Relaxed structures: BaAg2TiS4

Films of BaAg2TiS4 with (010) faces were cut to different thicknesses. Each has the bulk's composition, and bare surfaces. Indices refer to the conventional cell of the ordered crystal (I222). The in-plane lattice was held at the bulk's, and all atoms relaxed.

BaAg2TiS4 (I222), relaxed in LDA:
{"group": "I222", "cell": {"a": 6.277, "b": 7.006, "c": 8.012}, "sites": [["Ag", "4j", 0, 0.5, 0.1756], ["Ba", "2a", 0, 0, 0], ["S", "8k", 0.1873, 0.1972, 0.3326], ["Ti", "2c", 0, 0, 0.5]]}

The (010) surface of BaAg2TiS4 (I222), 3.5 Å film, relaxed in r2SCAN:
8
Lattice="8.1927 0 0 0 6.5524 0 0 0 15.7635" pbc="T T F"
S 6.712 2.025 6.639
S 1.48 4.527 6.639
Ag 1.401 0 7.882
Ag 6.792 0 7.882
Ti 0 3.276 7.882
Ba 4.096 3.276 7.882
S 1.48 2.025 9.124
S 6.712 4.527 9.124

The (010) surface of BaAg2TiS4 (I222), 3.5 Å film, relaxed in LDA:
8
Lattice="8.0123 0 0 0 6.2771 0 0 0 15.7635" pbc="T T F"
S 6.543 1.942 6.625
S 1.469 4.335 6.625
Ag 1.359 0 7.882
Ag 6.654 0 7.882
Ti 0 3.139 7.882
Ba 4.006 3.139 7.882
S 1.469 1.942 9.139
S 6.543 4.335 9.139

The (010) surface of BaAg2TiS4 (I222), 7.0 Å film, relaxed in r2SCAN:
16
Lattice="8.1927 0 0 0 6.5524 0 0 0 19.2656" pbc="T T F"
S 6.641 2.223 6.385
S 1.551 4.329 6.385
Ti 0 3.276 7.638
Ag 6.812 0.374 7.925
Ba 4.096 3.276 7.936
Ag 1.381 6.178 7.925
S 1.265 1.838 8.971
S 6.927 4.715 8.971
S 5.362 1.438 10.295
S 2.831 5.114 10.295
Ba 0 0 11.329
Ag 2.715 2.902 11.34
Ag 5.478 3.65 11.34
Ti 4.096 0 11.627
S 2.545 1.053 12.881
S 5.648 5.499 12.881

The (010) surface of BaAg2TiS4 (I222), 7.0 Å film, relaxed in LDA:
16
Lattice="8.0123 0 0 0 6.2771 0 0 0 19.2656" pbc="T T F"
S 6.481 2.106 6.423
S 1.531 4.171 6.423
Ti 0 3.139 7.67
Ba 4.006 3.139 7.896
Ag 6.698 0.496 8.153
Ag 1.314 5.781 8.153
S 1.243 1.749 9.025
S 6.769 4.528 9.025
S 5.249 1.389 10.241
S 2.763 4.888 10.241
Ag 2.692 2.642 11.112
Ag 5.32 3.635 11.112
Ba 0 0 11.37
Ti 4.006 0 11.596
S 2.475 1.033 12.843
S 5.537 5.245 12.843

The (010) surface of BaAg2TiS4 (I222), 10.5 Å film, relaxed in r2SCAN:
24
Lattice="8.1927 0 0 0 6.5524 0 0 0 22.7677" pbc="T T F"
S 6.644 2.206 6.313
S 1.548 4.346 6.313
Ti 0 3.276 7.567
Ag 6.819 0.306 7.798
Ag 1.374 6.247 7.798
Ba 4.096 3.276 7.864
S 1.266 1.877 8.927
S 6.926 4.676 8.927
S 5.446 1.268 10.054
S 2.747 5.285 10.054
Ba 0 0 11.384
Ti 4.096 0 11.384
Ag 2.598 3.276 11.384
Ag 5.595 3.276 11.384
S 2.747 1.268 12.714
S 5.446 5.285 12.714
S 6.926 1.877 13.841
S 1.266 4.676 13.841
Ba 4.096 3.276 14.903
Ag 1.374 0.306 14.97
Ag 6.819 6.247 14.97
Ti 0 3.276 15.2
S 1.548 2.206 16.454
S 6.644 4.346 16.454

The (010) surface of BaAg2TiS4 (I222), 10.5 Å film, relaxed in LDA:
24
Lattice="8.0123 0 0 0 6.2771 0 0 0 22.7677" pbc="T T F"
S 6.461 2.117 6.366
S 1.551 4.16 6.366
Ti 0 3.139 7.613
Ba 4.006 3.139 7.932
Ag 6.706 0.38 7.95
Ag 1.307 5.897 7.95
S 1.246 1.79 8.995
S 6.766 4.487 8.995
S 5.359 1.211 10.046
S 2.654 5.067 10.046
Ba 0 0 11.384
Ti 4.006 0 11.384
Ag 2.583 3.139 11.384
Ag 5.429 3.139 11.384
S 2.654 1.211 12.722
S 5.359 5.067 12.722
S 6.766 1.79 13.773
S 1.246 4.487 13.773
Ag 1.307 0.38 14.818
Ba 4.006 3.139 14.836
Ag 6.706 5.897 14.818
Ti 0 3.139 15.154
S 1.551 2.117 16.402
S 6.461 4.16 16.402
